Fe2PdNi5 (Pbam)

The starting structure is a calculated one from the Alexandria database (agm005972353).

Method
PBEsol: plane-wave DFT (VASP), gave the structure
MACE-MPA-0: machine-learned potential, relaxed for itself
r2SCAN: meta-GGA DFT (VASP), at the PBEsol geometry
N12: plane-wave DFT (VASP), at the PBEsol geometry

Computing times, on virtual CPUs of a shared Intel Xeon server
Method | k-points | One run
PBEsol (VASP) | 7×3×9 | not given
N12 (VASP) | 7×3×9 | not given
r2SCAN (VASP) | 7×3×9 | not given
MACE-MPA-0 | n/a | under 1 s on 1 CPU
PBEsol+DMFT (w2dynamics) | 10×8×4 | 35 min on 16 CPUs
One run is the wall time to compute the 16-atom cell from scratch, at fixed geometry with those k-points, plus any analysis of its bands, orbitals and charges, which differs between methods. DMFT's k-points and times are for primitive cells, which can have fewer atoms, and one run covers its bands and all the iterations of its loop.

N12 is a nonseparable gradient functional of the Minnesota family, fitted to molecules and solids. The density of states is a broadened average over interpolated bands, and can be 20% or more from the value at the Fermi level itself. The spins were started parallel, and another order may lie lower.

Properties
Property | Method and value
Formation energy (eV/atom) | PBEsol gives −0.058, MACE-MPA-0 gives −0.067
Spin moment per atom (μB) | PBEsol gives 1.18, r2SCAN gives 1.26, N12 gives 1.11
Volume per atom (Å³) | PBEsol gives 11.22, MACE-MPA-0 gives 11.82
Bulk modulus (GPa) | MACE-MPA-0 gives 199
Density of states within 0.4 eV of E_F (states/eV per atom) | PBEsol gives 0.88, r2SCAN gives 0.64, N12 gives 0.99

It has no band gap in PBEsol, and the states at the Fermi level are mainly Ni d and Fe d. Dynamical mean-field theory (PBEsol+DMFT in w2dynamics; U = 6.6 eV and J = 0.82 eV on Fe d; U = 8.5 eV and J = 0.93 eV on Ni d; U = 5.1 eV and J = 0.7 eV on Pd d) describes the paramagnet at 600 K. Such results depend on U and J. The paramagnet is a bad metal, in which d electrons of Fe scatter too strongly to form quasiparticles, so it has no mass enhancement. It has unscreened d moments of up to 2.6 μB.

Stability
At 0 K, MACE-MPA-0 finds no imaginary vibration in a supercell of 64 atoms.

Structure
The crystal is orthorhombic (Pbam). Its primitive cell in fractional coordinates:
a, b, c = 5.043, 10.071, 3.533 Å; α, β, γ = 90°, 90°, 90°
Fe 0.2392 0.1302 0
Fe 0.7608 0.8698 0
Fe 0.7392 0.3698 0
Fe 0.2608 0.6302 0
Ni 0 0 0.5
Ni 0.5 0.5 0.5
Ni 0.2432 0.871 0
Ni 0.7568 0.129 0
Ni 0.7432 0.629 0
Ni 0.2568 0.371 0
Ni 0.0003 0.247 0.5
Ni 0.9997 0.753 0.5
Ni 0.5003 0.253 0.5
Ni 0.4997 0.747 0.5
Pd 0 0.5 0.5
Pd 0.5 0 0.5